Relaxed structures: Al2CO

Hydrostatic pressure was applied to Al2CO. The atoms and the lattice relaxed at each pressure.

Al2CO (R-3m), relaxed in WC (Quantum ESPRESSO):
{"group": "R-3m", "cell": {"a": 3.072, "c": 29.359}, "sites": [["Al", "3a", 0, 0, 0], ["Al", "3b", 0, 0, 0.5], ["Al", "6c", 0, 0, 0.2374], ["C", "6c", 0, 0, 0.1228], ["O", "6c", 0, 0, 0.302]]}

Al2CO (R-3m), relaxed in MS0 (VASP):
{"group": "R-3m", "cell": {"a": 3.062, "c": 29.231}, "sites": [["Al", "3a", 0, 0, 0], ["Al", "3b", 0, 0, 0.5], ["Al", "6c", 0, 0, 0.2373], ["C", "6c", 0, 0, 0.1224], ["O", "6c", 0, 0, 0.3019]]}

Al2CO (R-3m), at 3 GPa, relaxed in r2SCAN (VASP):
{"group": "R-3m", "cell": {"a": 3.046, "c": 29.075}, "sites": [["Al", "3a", 0, 0, 0], ["Al", "3b", 0, 0, 0.5], ["Al", "6c", 0, 0, 0.2374], ["C", "6c", 0, 0, 0.1226], ["O", "6c", 0, 0, 0.3019]]}

Al2CO (R-3m), at 3 GPa, relaxed in PBEsol (VASP):
{"group": "R-3m", "cell": {"a": 3.053, "c": 29.146}, "sites": [["Al", "3a", 0, 0, 0], ["Al", "3b", 0, 0, 0.5], ["Al", "6c", 0, 0, 0.2374], ["C", "6c", 0, 0, 0.1229], ["O", "6c", 0, 0, 0.302]]}

Al2CO (R-3m), at 3 GPa, relaxed in MS0 (VASP):
{"group": "R-3m", "cell": {"a": 3.048, "c": 29.086}, "sites": [["Al", "3a", 0, 0, 0], ["Al", "3b", 0, 0, 0.5], ["Al", "6c", 0, 0, 0.2374], ["C", "6c", 0, 0, 0.1225], ["O", "6c", 0, 0, 0.3019]]}

Al2CO (R-3m), at 6 GPa, relaxed in r2SCAN (VASP):
{"group": "R-3m", "cell": {"a": 3.033, "c": 28.94}, "sites": [["Al", "3a", 0, 0, 0], ["Al", "3b", 0, 0, 0.5], ["Al", "6c", 0, 0, 0.2374], ["C", "6c", 0, 0, 0.1226], ["O", "6c", 0, 0, 0.3019]]}

Al2CO (R-3m), at 6 GPa, relaxed in PBEsol (VASP):
{"group": "R-3m", "cell": {"a": 3.039, "c": 29.005}, "sites": [["Al", "3a", 0, 0, 0], ["Al", "3b", 0, 0, 0.5], ["Al", "6c", 0, 0, 0.2375], ["C", "6c", 0, 0, 0.1229], ["O", "6c", 0, 0, 0.302]]}

Al2CO (R-3m), at 6 GPa, relaxed in MS0 (VASP):
{"group": "R-3m", "cell": {"a": 3.034, "c": 28.95}, "sites": [["Al", "3a", 0, 0, 0], ["Al", "3b", 0, 0, 0.5], ["Al", "6c", 0, 0, 0.2374], ["C", "6c", 0, 0, 0.1226], ["O", "6c", 0, 0, 0.3019]]}

Al2CO (R-3m), at 12 GPa, relaxed in r2SCAN (VASP):
{"group": "R-3m", "cell": {"a": 3.008, "c": 28.699}, "sites": [["Al", "3a", 0, 0, 0], ["Al", "3b", 0, 0, 0.5], ["Al", "6c", 0, 0, 0.2375], ["C", "6c", 0, 0, 0.1227], ["O", "6c", 0, 0, 0.3019]]}

Al2CO (R-3m), at 12 GPa, relaxed in PBEsol (VASP):
{"group": "R-3m", "cell": {"a": 3.013, "c": 28.752}, "sites": [["Al", "3a", 0, 0, 0], ["Al", "3b", 0, 0, 0.5], ["Al", "6c", 0, 0, 0.2375], ["C", "6c", 0, 0, 0.123], ["O", "6c", 0, 0, 0.3019]]}

Al2CO (R-3m), at 12 GPa, relaxed in WC (Quantum ESPRESSO):
{"group": "R-3m", "cell": {"a": 3.016, "c": 28.814}, "sites": [["Al", "3a", 0, 0, 0], ["Al", "3b", 0, 0, 0.5], ["Al", "6c", 0, 0, 0.2375], ["C", "6c", 0, 0, 0.123], ["O", "6c", 0, 0, 0.3019]]}

Al2CO (R-3m), at 12 GPa, relaxed in MS0 (VASP):
{"group": "R-3m", "cell": {"a": 3.009, "c": 28.702}, "sites": [["Al", "3a", 0, 0, 0], ["Al", "3b", 0, 0, 0.5], ["Al", "6c", 0, 0, 0.2375], ["C", "6c", 0, 0, 0.1227], ["O", "6c", 0, 0, 0.3019]]}
